Relaxed structures from a DFT study of interstitial Al in C (Fd-3m)

They can include metastable forms and reference structures, such as a clean host or a free molecule. Learned potentials proposed many of the starting structures, and made any amorphous part.

A periodic cell (AlC280, charge -1), relaxed in r2SCAN with forces of up to 0.11 eV/Å left:
281
Lattice="0 -7.1195 10.6792 -7.1195 -10.6792 0 10.6792 0 -7.1195" pbc="T T T"
C 3.986 -10.221 -6.677
C 9.34 -1.348 -6.677
C 3.091 -9.331 -5.787
C 4.886 -7.56 -5.786
C 6.674 -5.791 -5.782
C 8.459 -4.019 -5.78
C 8.44 -0.469 -5.79
C 2.185 -10.214 -4.908
C 3.991 -8.445 -4.896
C 5.781 -6.675 -4.892
C 7.567 -4.906 -4.889
C 5.786 -3.149 -4.879
C 9.346 -3.12 -4.893
C 7.563 -1.368 -4.891
C 3.086 -11.1 -4.012
C 1.286 -9.311 -4.031
C 4.882 -9.332 -4.009
C 6.671 -7.562 -4.003
C 3.11 -7.549 -4.005
C 4.894 -5.787 -3.998
C 6.677 -4.022 -3.994
C 4.883 -2.279 -3.97
C 8.455 -2.238 -4.003
C 6.663 -0.5 -3.995
C 2.218 -12.009 -3.121
C 0.423 -10.227 -3.131
C 3.989 -10.22 -3.121
C 2.21 -8.435 -3.117
C 5.779 -8.45 -3.115
C 4.003 -6.671 -3.108
C 7.565 -6.676 -3.112
C 2.23 -4.882 -3.103
C 5.785 -4.904 -3.105
C 4.001 -3.139 -3.092
C 7.567 -3.125 -3.109
C 5.78 -1.371 -3.093
C 0.49 -6.606 -3.019
C 3.116 -12.901 -2.233
C -2.227 -11.141 -2.21
C 1.329 -11.116 -2.239
C 4.885 -11.112 -2.236
C -0.44 -9.34 -2.21
C 3.105 -9.333 -2.231
C 4.893 -7.56 -2.221
C 1.356 -7.543 -2.188
C 3.118 -5.78 -2.213
C 6.674 -5.789 -2.219
C -0.437 -5.746 -2.184
C 1.331 -3.994 -2.218
C 4.893 -4.018 -2.21
C 8.458 -4.009 -2.223
C 3.108 -2.227 -2.22
C 6.675 -2.239 -2.216
C 2.231 -13.791 -1.343
C 0.446 -12.008 -1.344
C 4.008 -12.014 -1.346
C -1.333 -10.227 -1.335
C 2.223 -10.228 -1.343
C 5.78 -10.233 -1.343
C 7.562 -8.453 -1.335
C -3.117 -8.45 -1.334
C 0.457 -8.448 -1.321
C 4.003 -8.449 -1.334
C -1.329 -6.666 -1.321
C 2.242 -6.669 -1.311
C 5.784 -6.675 -1.328
C 0.443 -4.875 -1.315
C 4.005 -4.896 -1.325
C 7.564 -4.896 -1.332
C 2.215 -3.106 -1.335
C 5.783 -3.118 -1.331
C 4 -1.327 -1.339
C 3.125 -14.684 -0.457
C 1.341 -12.899 -0.458
C 4.907 -12.91 -0.46
C -4.015 -11.108 -0.454
C -0.442 -11.106 -0.46
C 3.117 -11.123 -0.456
C 4.893 -9.347 -0.452
C 3.106 -3.992 -0.454
C 4.889 -2.196 -0.47
C -2.227 -9.332 -0.45
C 1.343 -9.336 -0.442
C -4.01 -7.562 -0.446
C -0.438 -7.558 -0.436
C 3.129 -7.556 -0.427
C 6.672 -7.566 -0.441
C -2.224 -5.787 -0.439
C 1.332 -5.773 -0.444
C 4.894 -5.785 -0.433
C 8.455 -5.785 -0.445
C -0.446 -3.999 -0.44
C 6.672 -4.005 -0.442
C 1.323 -2.212 -0.449
C 0.451 -13.783 0.426
C 4.011 -13.794 0.433
C -1.333 -11.976 0.411
C 2.229 -12.01 0.434
C 5.787 -12.023 0.433
C -3.122 -10.211 0.43
C 0.451 -10.223 0.438
C 4.007 -10.239 0.437
C 5.785 -8.469 0.441
C -4.904 -8.447 0.442
C -1.333 -8.447 0.444
C -3.116 -6.676 0.447
C 7.558 -6.674 0.45
C 2.207 -4.891 0.431
C 9.352 -4.89 0.432
C 0.428 -3.105 0.438
C 3.997 -3.062 0.398
C 2.208 -1.308 0.431
C 2.236 -8.451 0.451
C 0.453 -6.669 0.451
C 4.018 -6.67 0.467
C -1.331 -4.899 0.451
C 5.772 -4.89 0.451
C 1.349 -14.682 1.313
C -4.026 -12.863 1.304
C 3.118 -12.903 1.324
C -0.435 -12.85 1.281
C -5.804 -11.104 1.329
C -2.23 -11.086 1.304
C 1.342 -11.111 1.324
C 4.895 -11.138 1.324
C 6.68 -9.383 1.312
C -4.014 -9.33 1.329
C -0.441 -9.333 1.331
C 3.121 -9.349 1.334
C -2.225 -7.562 1.336
C 1.349 -7.558 1.341
C 8.454 -7.578 1.328
C -0.441 -5.785 1.339
C 3.114 -5.756 1.328
C 10.227 -5.782 1.332
C 1.309 -3.986 1.314
C 4.858 -3.938 1.265
C -0.453 -2.22 1.333
C 4.904 -7.584 1.352
C 6.662 -5.79 1.357
C -1.306 -13.698 2.143
C 3.872 -4.732 2.079
C 3.996 -15.569 2.222
C 2.226 -13.785 2.215
C -6.704 -11.985 2.22
C -3.123 -11.958 2.178
C 0.452 -11.985 2.206
C 4.005 -12.02 2.217
C 5.786 -10.264 2.213
C -4.909 -10.216 2.218
C -1.335 -10.218 2.214
C 2.23 -10.233 2.22
C 4.011 -8.478 2.228
C 7.6 -8.541 2.189
C -3.119 -8.448 2.224
C 0.452 -8.45 2.224
C -1.332 -6.675 2.226
C 2.247 -6.668 2.233
C 9.329 -6.673 2.226
C 0.448 -4.89 2.221
C 7.567 -4.872 2.206
C 2.152 -3.054 2.183
C 5.841 -6.792 2.258
C -0.353 -14.568 3.015
C 3.029 -3.913 3.02
C 1.298 -16.465 3.122
C 3.101 -14.679 3.112
C -5.819 -12.866 3.097
C 1.349 -12.865 3.104
C 4.892 -12.908 3.112
C -2.243 -12.83 3.052
C -4.015 -11.1 3.1
C -0.448 -11.111 3.106
C 3.117 -11.127 3.11
C 6.676 -11.144 3.112
C 4.894 -9.392 3.112
C 8.472 -9.382 3.108
C -2.227 -9.335 3.11
C 1.334 -9.348 3.113
C 6.741 -7.725 3.051
C -0.439 -7.562 3.114
C 3.126 -7.594 3.124
C -2.222 -5.789 3.118
C 1.35 -5.781 3.113
C -0.441 -4.006 3.114
Al -2.056 -15.162 3.476
C 5.249 -6.25 3.497
C -3.197 -13.676 3.862
C 7.548 -6.8 3.947
C 2.198 -15.562 4.016
C 3.999 -13.791 4.004
C 0.464 -13.735 3.977
C -4.912 -11.99 3.992
C -1.346 -11.996 3.994
C 2.232 -11.999 3.998
C 5.784 -12.026 4.006
C 4 -10.261 4.006
C 7.573 -10.266 4.006
C -3.121 -10.222 3.998
C 0.441 -10.231 4
C 5.785 -8.563 4.011
C -1.333 -8.45 4.002
C 2.22 -8.474 4.008
C 0.453 -6.673 4.003
C -1.331 -4.897 4.005
C 2.245 -4.88 3.981
C 0.445 -3.106 3.995
C 4.024 -6.822 4.077
C 6.307 -6.241 4.567
C 1.361 -14.6 4.899
C -3.997 -12.896 4.862
C -0.455 -12.885 4.901
C 3.126 -12.883 4.896
C -2.229 -11.114 4.887
C 1.326 -11.126 4.895
C 4.896 -11.14 4.9
C 3.086 -9.393 4.907
C 6.679 -9.399 4.904
C -4.009 -9.339 4.891
C -0.446 -9.341 4.891
C -2.225 -7.564 4.894
C 1.339 -7.569 4.893
C -0.439 -5.785 4.892
C 3.153 -5.804 4.892
C 1.351 -4.005 4.881
C 4.811 -7.761 4.977
C -0.732 -15.651 5.082
C -1.871 -14.939 5.34
C -4.871 -13.802 5.763
C 2.246 -13.75 5.788
C -3.113 -12.013 5.771
C 0.44 -12.002 5.788
C 4.01 -12.014 5.79
C 2.206 -10.256 5.79
C -1.338 -10.228 5.78
C 3.955 -8.566 5.836
C 0.444 -8.454 5.783
C 5.696 -6.879 5.813
C -1.334 -6.674 5.783
C 2.232 -6.682 5.786
C 0.456 -4.893 5.774
C -3.074 -15.644 5.86
C 0.454 -15.351 5.851
C -1.286 -13.73 5.921
C -2.229 -16.555 6.732
C -3.982 -14.694 6.675
C -2.227 -12.874 6.701
C 1.347 -12.873 6.696
C -4.006 -11.133 6.657
C -0.45 -11.114 6.678
C 3.114 -11.13 6.686
C -2.228 -9.346 6.669
C 1.325 -9.349 6.677
C -0.445 -7.565 6.671
C 3.101 -7.595 6.691
C 1.34 -5.786 6.671
C -0.367 -14.552 6.832
C -3.118 -10.252 7.548
C -3.121 -17.396 7.6
C -4.89 -15.577 7.562
C -1.307 -15.573 7.608
C -3.109 -13.792 7.571
C -1.336 -11.994 7.584
C 0.439 -10.23 7.567
C -1.335 -8.455 7.558
C 2.21 -8.462 7.572
C 0.442 -6.673 7.562
C -5.785 -14.684 8.449
C -4.009 -16.469 8.46
C -2.221 -14.683 8.466
C -4.005 -12.91 8.453
C -2.225 -11.123 8.457
C -0.45 -9.343 8.453
C 1.324 -7.562 8.455
C -4.906 -17.346 9.343
C -4.898 -13.795 9.341
C -3.113 -12.022 9.344
C -1.328 -10.247 9.346
C 0.433 -8.448 9.342
C -5.798 -16.456 10.231
C -0.458 -7.56 10.234

A periodic cell (AlC280, net moment 1 μB), relaxed in r2SCAN:
281
Lattice="0 -7.1195 10.6792 -7.1195 -10.6792 0 10.6792 0 -7.1195" pbc="T T T"
C 9.356 -1.361 -6.683
C 3.297 -9.492 -5.882
C 4.917 -7.561 -5.788
C 6.677 -5.78 -5.781
C 8.454 -4.005 -5.781
C 8.474 -0.472 -5.792
C 2.4 -10.319 -4.96
C 4.062 -8.453 -4.926
C 5.796 -6.664 -4.893
C 7.567 -4.891 -4.892
C 5.788 -3.114 -4.894
C 9.348 -3.119 -4.892
C 7.568 -1.348 -4.893
C 1.878 -9.098 -4.365
C 3.165 -11.164 -4.007
C 4.915 -9.343 -4.01
C 6.681 -7.559 -4.004
C 3.187 -7.469 -3.996
C 4.921 -5.755 -3.999
C 6.683 -3.998 -4.001
C 4.877 -2.242 -4.003
C 8.459 -2.229 -4.003
C 6.625 -0.503 -3.998
C 2.229 -12.015 -3.121
C 4.023 -10.239 -3.12
C 2.324 -8.385 -3.149
C 5.792 -8.448 -3.115
C 7.569 -6.671 -3.113
C 0.428 -6.603 -3.066
C 4.049 -6.627 -3.107
C 5.801 -4.881 -3.11
C 2.226 -4.84 -3.066
C 4.002 -3.114 -3.107
C 7.57 -3.115 -3.111
C 5.754 -1.368 -3.113
C 0.325 -10.325 -3.046
C 3.112 -12.907 -2.224
C -2.235 -11.131 -2.222
C 1.321 -11.121 -2.238
C 4.899 -11.125 -2.225
C -0.491 -9.357 -2.184
C 3.129 -9.334 -2.242
C 1.333 -7.551 -2.244
C 4.907 -7.551 -2.223
C 3.124 -5.763 -2.211
C 6.682 -5.781 -2.221
C -0.45 -5.743 -2.185
C 1.337 -3.975 -2.194
C 4.9 -4.002 -2.218
C 8.457 -4.006 -2.221
C 3.116 -2.223 -2.218
C 6.673 -2.233 -2.221
C 2.215 -10.223 -1.356
C 2.225 -13.798 -1.331
C 0.444 -12.023 -1.328
C 3.999 -12.015 -1.337
C -1.366 -10.237 -1.309
C 5.78 -10.231 -1.336
C -3.136 -8.45 -1.317
C 0.442 -8.454 -1.344
C 7.563 -8.453 -1.336
C 4.009 -8.449 -1.34
C -1.346 -6.659 -1.318
C 2.226 -6.67 -1.339
C 5.792 -6.672 -1.331
C 0.441 -4.871 -1.309
C 4.014 -4.89 -1.322
C 7.57 -4.897 -1.33
C 2.231 -3.106 -1.317
C 5.79 -3.119 -1.327
C 4.008 -1.339 -1.331
C 3.106 -11.124 -0.454
C 1.331 -9.34 -0.457
C 4.89 -9.344 -0.45
C 3.113 -7.562 -0.452
C 3.113 -14.69 -0.441
C 1.332 -12.912 -0.438
C 4.884 -12.906 -0.443
C -3.991 -11.133 -0.444
C -0.45 -11.127 -0.439
C -2.241 -9.344 -0.429
C -4.013 -7.563 -0.437
C -0.45 -7.56 -0.447
C 6.675 -7.566 -0.446
C -2.232 -5.778 -0.435
C 1.334 -5.78 -0.443
C 4.9 -5.786 -0.439
C 8.456 -5.79 -0.443
C -0.445 -3.997 -0.431
C 3.123 -4.004 -0.435
C 6.679 -4.01 -0.437
C 1.348 -2.232 -0.437
C 4.902 -2.229 -0.439
C 2.217 -12.018 0.447
C 5.769 -12.015 0.447
C -6.563 -10.315 0.387
C 0.443 -10.231 0.44
C 3.994 -10.234 0.438
C -4.883 -8.457 0.441
C -1.338 -8.452 0.447
C 2.221 -8.453 0.437
C 5.78 -8.46 0.439
C -3.118 -6.67 0.45
C 0.442 -6.673 0.443
C 4.003 -6.678 0.441
C 7.568 -6.686 0.443
C 2.227 -4.898 0.445
C 9.346 -4.904 0.449
C 2.258 -1.361 0.449
C 0.448 -13.803 0.457
C 3.997 -13.8 0.451
C -1.332 -12.019 0.453
C -3.115 -10.237 0.454
C -1.337 -4.891 0.452
C 5.793 -4.903 0.452
C 0.452 -3.119 0.453
C 4.021 -3.124 0.454
C 1.336 -14.698 1.348
C -3.983 -12.922 1.339
C -0.441 -12.908 1.344
C 3.105 -12.915 1.348
C -5.73 -11.168 1.325
C -2.222 -11.127 1.341
C 1.329 -11.118 1.33
C 4.879 -11.13 1.332
C 6.666 -9.363 1.322
C -3.998 -9.346 1.339
C -0.448 -9.341 1.332
C 3.107 -9.344 1.328
C -2.225 -7.56 1.336
C 1.33 -7.564 1.329
C 4.89 -7.571 1.327
C 8.457 -7.599 1.31
C -0.447 -5.784 1.336
C 3.11 -5.789 1.328
C 6.679 -5.796 1.339
C 10.237 -5.804 1.327
C 1.34 -4.012 1.338
C 4.907 -4.014 1.343
C -0.432 -2.239 1.338
C 4.004 -15.593 2.229
C -1.321 -13.803 2.241
C -6.637 -12.048 2.226
C -3.105 -12.023 2.231
C 0.443 -12.002 2.223
C 3.992 -12.02 2.23
C -4.876 -10.245 2.224
C -1.336 -10.229 2.224
C 2.218 -10.23 2.22
C 5.773 -10.245 2.219
C -3.111 -8.451 2.226
C 0.441 -8.452 2.221
C 3.997 -8.458 2.217
C 7.559 -8.49 2.2
C -1.335 -6.673 2.226
C 2.218 -6.678 2.218
C 5.781 -6.691 2.214
C 9.354 -6.734 2.183
C 0.446 -4.899 2.226
C 3.998 -4.906 2.214
C 7.583 -4.917 2.238
C 2.239 -3.13 2.228
C 2.209 -13.813 2.252
C -0.425 -14.697 3.146
C -5.767 -12.924 3.116
C -2.221 -12.908 3.125
C 1.327 -12.876 3.116
C 4.875 -12.912 3.124
C -3.996 -11.129 3.118
C -0.452 -11.113 3.115
C 3.107 -11.118 3.113
C 6.665 -11.13 3.114
C 4.883 -9.357 3.106
C 8.454 -9.361 3.108
C -2.226 -9.34 3.115
C 1.327 -9.341 3.11
C -0.447 -7.563 3.113
C 3.103 -7.569 3.106
C 6.671 -7.62 3.079
C 8.468 -5.89 3.058
C -2.224 -5.782 3.116
C 1.332 -5.788 3.113
C 4.874 -5.79 3.091
C -0.444 -4.009 3.116
C 3.119 -4.016 3.115
C 3.093 -14.727 3.151
C 7.548 -6.754 3.947
C 2.305 -15.842 3.953
C -1.353 -15.599 3.986
C -3.114 -13.801 4.009
C 3.984 -13.805 4.032
C 0.417 -13.709 4.026
C -4.89 -12.02 4.005
C -1.356 -11.987 4.011
C 2.222 -11.99 4.008
C 5.777 -12.017 4.009
C -3.12 -10.226 4.007
C 0.438 -10.225 4.004
C 3.997 -10.236 4.001
C 7.561 -10.243 4.003
C -1.337 -8.45 4.004
C 2.215 -8.457 4
C 5.772 -8.482 3.989
C 0.443 -6.676 4.003
C 3.987 -6.685 3.992
C -1.334 -4.896 4.007
C 2.221 -4.9 4.004
C 0.446 -3.121 4.006
C -0.547 -16.605 4.735
C -2.225 -14.687 4.901
C -4.009 -12.906 4.897
C -0.49 -12.845 4.908
C 3.128 -12.845 4.916
C -2.242 -11.108 4.896
C 1.324 -11.107 4.901
C 4.9 -11.112 4.897
C 3.097 -9.354 4.892
C 6.673 -9.351 4.891
C -4.008 -9.338 4.895
C -0.451 -9.338 4.893
C -2.225 -7.563 4.895
C 1.33 -7.566 4.891
C 4.846 -7.611 4.878
C -0.446 -5.786 4.895
C 3.106 -5.79 4.89
C 1.331 -4.009 4.896
C 1.235 -14.264 5.083
C 1.574 -15.536 5.155
C 5.715 -6.751 5.735
C -3.127 -15.573 5.781
C -4.903 -13.796 5.786
C -1.371 -13.749 5.804
C -3.137 -12 5.788
C 0.427 -11.971 5.807
C 4.024 -11.981 5.793
C -1.345 -10.225 5.784
C 2.216 -10.23 5.789
C 0.442 -8.454 5.783
C 3.977 -8.479 5.779
C -1.334 -6.677 5.784
C 2.22 -6.678 5.782
C 0.443 -4.899 5.786
C 2.246 -13.608 5.881
Al 0.09 -16.105 6.324
C -2.256 -16.464 6.667
C -4.017 -14.682 6.677
C -2.261 -12.875 6.678
C -4.021 -11.121 6.673
C -0.459 -11.101 6.685
C 3.115 -11.105 6.69
C -2.231 -9.348 6.668
C 1.331 -9.341 6.677
C -0.446 -7.57 6.669
C 3.106 -7.572 6.67
C 1.333 -5.79 6.673
C -0.539 -14.507 6.784
C 1.334 -12.798 6.754
C -3.121 -17.359 7.561
C -4.901 -15.578 7.565
C -1.404 -15.522 7.622
C -3.14 -13.783 7.573
C -1.348 -11.999 7.574
C -3.125 -10.24 7.558
C 0.442 -10.226 7.572
C -1.335 -8.471 7.551
C 2.224 -8.457 7.564
C 0.448 -6.684 7.559
C -4.003 -16.467 8.449
C 1.341 -7.573 8.449
C -5.794 -14.691 8.46
C -2.269 -14.667 8.491
C -4.024 -12.901 8.46
C -2.235 -11.122 8.457
C -0.444 -9.353 8.451
C -4.873 -17.362 9.328
C -3.125 -12.014 9.348
C -1.337 -10.24 9.345
C 0.456 -8.477 9.334
C -4.91 -13.797 9.352
C -5.745 -16.485 10.209
C -0.418 -7.606 10.21

A periodic cell (AlC280, net moment 1 μB), relaxed in r2SCAN:
281
Lattice="0 -7.1195 10.6792 -7.1195 -10.6792 0 10.6792 0 -7.1195" pbc="T T T"
C 3.986 -10.223 -6.677
C 9.334 -1.341 -6.679
C 3.091 -9.331 -5.789
C 4.886 -7.56 -5.787
C 6.672 -5.79 -5.783
C 8.457 -4.017 -5.782
C 8.427 -0.458 -5.794
C 2.184 -10.213 -4.913
C 3.991 -8.445 -4.897
C 5.781 -6.675 -4.894
C 7.566 -4.904 -4.891
C 5.784 -3.144 -4.884
C 9.343 -3.118 -4.895
C 7.558 -1.361 -4.897
C 3.087 -11.103 -4.015
C 1.286 -9.311 -4.033
C 4.882 -9.332 -4.01
C 6.671 -7.562 -4.006
C 3.112 -7.548 -4.005
C 4.895 -5.786 -4.001
C 6.676 -4.02 -3.998
C 4.883 -2.272 -3.978
C 8.453 -2.233 -4.007
C 6.659 -0.488 -4.01
C 2.218 -12.009 -3.125
C 0.421 -10.224 -3.136
C 3.987 -10.22 -3.124
C 2.211 -8.436 -3.119
C 5.778 -8.45 -3.117
C 4.005 -6.671 -3.11
C 7.564 -6.676 -3.114
C 2.232 -4.88 -3.103
C 5.785 -4.903 -3.108
C 4.002 -3.135 -3.096
C 7.565 -3.123 -3.115
C 5.778 -1.364 -3.102
C 0.493 -6.605 -3.018
C 3.115 -12.901 -2.235
C -2.227 -11.142 -2.21
C 1.328 -11.115 -2.243
C 4.882 -11.112 -2.238
C -0.44 -9.341 -2.211
C 3.103 -9.334 -2.233
C 4.893 -7.562 -2.224
C 1.357 -7.544 -2.189
C 3.119 -5.78 -2.215
C 6.675 -5.789 -2.222
C -0.436 -5.746 -2.183
C 1.333 -3.993 -2.218
C 4.894 -4.016 -2.214
C 8.457 -4.008 -2.227
C 3.109 -2.227 -2.22
C 6.675 -2.236 -2.222
C 2.23 -13.792 -1.346
C 0.445 -12.007 -1.348
C 4.006 -12.014 -1.348
C -1.333 -10.229 -1.336
C 2.221 -10.229 -1.345
C 5.779 -10.234 -1.346
C -3.117 -8.451 -1.333
C 4.002 -8.451 -1.337
C 7.562 -8.454 -1.339
C 0.456 -8.448 -1.322
C -1.33 -6.666 -1.32
C 2.242 -6.669 -1.313
C 5.784 -6.677 -1.332
C 0.444 -4.873 -1.313
C 4.006 -4.897 -1.327
C 7.566 -4.897 -1.336
C 2.217 -3.106 -1.335
C 5.785 -3.119 -1.334
C 4 -1.333 -1.334
C 3.125 -14.684 -0.46
C 1.341 -12.898 -0.462
C 4.904 -12.911 -0.461
C -4.014 -11.111 -0.452
C -0.442 -11.107 -0.461
C 3.115 -11.125 -0.458
C 4.892 -9.35 -0.455
C -2.227 -9.334 -0.45
C 3.108 -3.995 -0.453
C 4.893 -2.207 -0.461
C 1.341 -9.337 -0.444
C -4.01 -7.563 -0.446
C -0.441 -7.559 -0.437
C 3.126 -7.559 -0.432
C 6.673 -7.568 -0.446
C -2.225 -5.786 -0.439
C 1.333 -5.776 -0.441
C 4.896 -5.787 -0.438
C 8.456 -5.786 -0.448
C -0.446 -3.997 -0.438
C 6.677 -4.005 -0.446
C 1.323 -2.213 -0.448
C 0.454 -13.783 0.423
C 4.011 -13.796 0.432
C -1.332 -11.98 0.413
C 2.228 -12.011 0.433
C 5.787 -12.024 0.432
C -3.12 -10.213 0.43
C 0.45 -10.224 0.437
C 4.005 -10.241 0.435
C 2.233 -8.453 0.448
C 5.784 -8.472 0.435
C -4.904 -8.448 0.443
C -1.334 -8.448 0.445
C -3.117 -6.675 0.446
C 7.562 -6.678 0.445
C -1.333 -4.897 0.45
C 2.208 -4.887 0.431
C 5.781 -4.898 0.446
C 9.354 -4.89 0.428
C 0.428 -3.103 0.439
C 3.995 -3.076 0.411
C 2.209 -1.313 0.432
C 0.45 -6.671 0.451
C 4.017 -6.676 0.457
C 1.352 -14.682 1.309
C -4.021 -12.87 1.309
C -0.431 -12.851 1.282
C 3.119 -12.904 1.322
C -5.802 -11.106 1.329
C -2.228 -11.089 1.305
C 1.341 -11.112 1.323
C 4.895 -11.139 1.321
C 3.118 -9.352 1.33
C 6.677 -9.381 1.31
C -4.013 -9.332 1.328
C -0.442 -9.335 1.33
C -2.226 -7.562 1.334
C 1.344 -7.561 1.338
C 4.899 -7.59 1.338
C 8.454 -7.578 1.326
C -0.442 -5.785 1.338
C 3.112 -5.776 1.327
C 6.669 -5.793 1.349
C 10.228 -5.783 1.33
C 1.312 -3.99 1.317
C 4.884 -3.96 1.28
C -0.456 -2.217 1.333
C -1.297 -13.701 2.147
C 3.877 -4.759 2.085
C 3.996 -15.571 2.222
C 2.228 -13.785 2.213
C -6.699 -11.991 2.218
C -3.123 -11.96 2.18
C 0.454 -11.987 2.207
C 4.005 -12.02 2.215
C 5.784 -10.264 2.21
C -4.908 -10.217 2.217
C -1.336 -10.219 2.215
C 2.228 -10.234 2.218
C 0.449 -8.451 2.223
C 4.006 -8.48 2.223
C 7.591 -8.533 2.188
C -3.119 -8.448 2.222
C 5.832 -6.789 2.231
C -1.333 -6.675 2.225
C 2.238 -6.675 2.232
C 9.33 -6.673 2.224
C 0.446 -4.891 2.222
C 7.575 -4.873 2.201
C 2.167 -3.069 2.182
C -0.331 -14.568 3.016
C 6.727 -7.712 3.045
C 3.045 -3.934 3.049
C 1.3 -16.462 3.116
C 3.103 -14.679 3.111
C -5.81 -12.876 3.102
C 1.355 -12.863 3.105
C 4.891 -12.909 3.11
C -2.243 -12.825 3.054
C -4.015 -11.1 3.1
C -0.447 -11.112 3.105
C 3.118 -11.127 3.108
C 6.674 -11.142 3.111
C 4.89 -9.39 3.107
C 8.466 -9.375 3.108
C -2.228 -9.336 3.109
C 1.33 -9.35 3.112
C -0.441 -7.563 3.113
C 3.113 -7.599 3.118
C -2.223 -5.788 3.116
C 1.346 -5.784 3.113
C -0.443 -4.005 3.112
C 5.186 -6.204 3.427
Al -2.013 -15.067 3.534
C -3.205 -13.666 3.873
C 7.528 -6.78 3.935
C 2.2 -15.562 4.013
C 3.999 -13.79 4.003
C 0.475 -13.731 3.98
C -4.911 -11.99 3.994
C -1.344 -11.995 3.997
C 2.235 -11.997 3.998
C 5.783 -12.025 4.003
C 3.999 -10.26 4.003
C 7.57 -10.261 4.004
C -3.12 -10.223 3.998
C 0.44 -10.232 4.001
C 5.778 -8.553 4.002
C -1.335 -8.451 4.001
C 2.214 -8.477 4.005
C 0.451 -6.674 4.002
C -1.332 -4.896 4.003
C 2.242 -4.889 3.99
C 0.446 -3.109 3.995
C 4.003 -6.818 4.063
C 6.282 -6.202 4.538
C 1.365 -14.599 4.899
C -4.002 -12.892 4.87
C -0.451 -12.883 4.904
C 3.126 -12.883 4.895
C -2.229 -11.114 4.888
C 1.328 -11.124 4.896
C 4.896 -11.138 4.898
C 3.086 -9.391 4.902
C 6.675 -9.39 4.898
C -4.01 -9.34 4.889
C -0.447 -9.341 4.891
C -2.225 -7.564 4.892
C 1.337 -7.57 4.893
C -0.44 -5.785 4.89
C 3.149 -5.806 4.894
C 1.35 -4.006 4.884
C 4.808 -7.748 4.959
C -0.74 -15.633 5.086
C -1.874 -14.929 5.37
C 0.455 -15.351 5.849
C -4.873 -13.803 5.766
C 2.247 -13.75 5.788
C -3.112 -12.011 5.775
C 0.443 -11.999 5.79
C 4.01 -12.012 5.789
C 2.208 -10.253 5.788
C -1.338 -10.228 5.781
C 3.955 -8.557 5.825
C 0.443 -8.455 5.782
C 5.685 -6.86 5.792
C -1.334 -6.675 5.781
C 2.23 -6.684 5.786
C 0.456 -4.895 5.774
C -3.08 -15.643 5.866
C -1.281 -13.721 5.934
C -2.233 -16.553 6.733
C -3.986 -14.693 6.678
C -2.227 -12.871 6.708
C 1.349 -12.872 6.696
C -4.007 -11.131 6.658
C -0.449 -11.112 6.68
C 3.114 -11.127 6.684
C -2.228 -9.345 6.668
C 1.326 -9.348 6.677
C -0.445 -7.565 6.67
C 3.102 -7.595 6.689
C 1.339 -5.787 6.671
C -0.363 -14.55 6.836
C -3.117 -10.25 7.547
C -3.123 -17.396 7.601
C -4.891 -15.578 7.564
C -1.307 -15.572 7.61
C -3.11 -13.792 7.574
C -1.336 -11.99 7.588
C 0.44 -10.228 7.567
C -1.335 -8.455 7.557
C 2.21 -8.462 7.572
C 0.442 -6.674 7.562
C -4.01 -16.47 8.461
C -5.786 -14.686 8.45
C -2.221 -14.683 8.468
C -4.006 -12.909 8.453
C -2.226 -11.12 8.46
C -0.45 -9.342 8.454
C 1.325 -7.563 8.456
C -4.906 -17.348 9.345
C -4.897 -13.796 9.341
C -3.115 -12.021 9.344
C -1.331 -10.242 9.347
C 0.433 -8.448 9.343
C -5.797 -16.457 10.233
C -0.459 -7.559 10.233
